Computed properties of RbPF6 (C2/m)

RbPF6 was built from RbPCl6 (C2/m) by replacing Cl by F.

Method
PBEsol: plane-wave DFT (our DFT code), gave the structure
HSE06: hybrid DFT (VASP), at the PBEsol geometry

Computing times, on virtual CPUs of a shared AMD EPYC server
Method | k-points | One run
PBEsol (our DFT code) | 6×6×5 | 29 s on 1 CPU
HSE06 (VASP) | 6×6×6 | not given
RPA@r2SCAN (VASP) | n/a | not given
HSE06+BSE (VASP) | 5×5×5 | not given
One run is the wall time to compute the 8-atom cell from scratch, at fixed geometry with those k-points, plus any analysis of its bands, orbitals and charges, which differs between methods. HSE06 (VASP) takes its exact exchange from every second k-point along each axis. The time of a method with +BSE in its name includes its semilocal bands and screening, but not the run whose gap it borrows. The RPA's time for a cell covers about twenty starts of its program, on the primitive cell and several k-meshes, which count as one run.

The formation energy's elemental references include orthorhombic P.

Structure
data_RbPF6
_symmetry_space_group_name_H-M 'C2/m'
_symmetry_Int_Tables_number 12
_cell_length_a 8.911
_cell_length_b 5.814
_cell_length_c 5.933
_cell_angle_alpha 90
_cell_angle_beta 122.97
_cell_angle_gamma 90
loop_
_atom_site_label
_atom_site_fract_x
_atom_site_fract_y
_atom_site_fract_z
P1 0 0.5 0.5
F1 0.3521 0 0.5788
F2 0.3868 0.1976 0.2753
Rb1 0 0 0

P has 6 F at 1.62 to 1.63 Å.

Properties
Property | PBEsol | HSE06
Band gap (eV) | 7.36 | 9.72
Formation energy (eV/atom) | −2.854 | n/a
Volume per atom (Å³) | 16.12 | n/a
Harmonic-mean electron mass (m_e) | 0.608 | n/a
Highest TO phonon at Γ (cm⁻¹) | 809 | n/a

In PBEsol the gap is nearly direct; the valence edge is mainly F p; the conduction edge is mainly Rb s and F s. Local-orbital LDA in the program CP2K has no result, as its relaxation didn't settle in 14 steps. r2SCAN in our DFT code has no result, as its relaxation didn't settle in 14 steps. Excitons were added by the Bethe-Salpeter equation (HSE06+BSE, in VASP), on r2SCAN bands moved rigidly to the gap of HSE06. In tests, such excitons' binding energies lay 10 to 90% above those of published calculations. The ions are held still. In a polar crystal their screening weakens the real binding, at times severalfold if it is well under 1 eV. The equation's k-mesh and limited bands can put its refractive index 5% off, or 10% near the absorption edge. HSE06's gap is often 1 to 3 eV too narrow in a wide-gap crystal, and about 1 eV in a thin film, which puts the excitons too low by as much, and an index up to 15% too high. In HSE06+BSE, the lowest direct exciton's binding energy is 3.22 eV, the lowest bright exciton's energy is 7.85 eV and the mean refractive index at 589 nm is 1.37. The binding energy counts from the smallest direct gap, and that exciton is dark or weak.

Stability
At 0 K, PBEsol finds it unstable against strain. The RPA's numerical error is about 5 meV per atom in a crystal with a clear gap and 15 in one without, or at times three times that, so it doesn't resolve smaller differences. In RPA@r2SCAN (VASP), at the PBEsol geometry and so with some strain energy, this crystal's formation energy from the elements is −2.904 eV/atom.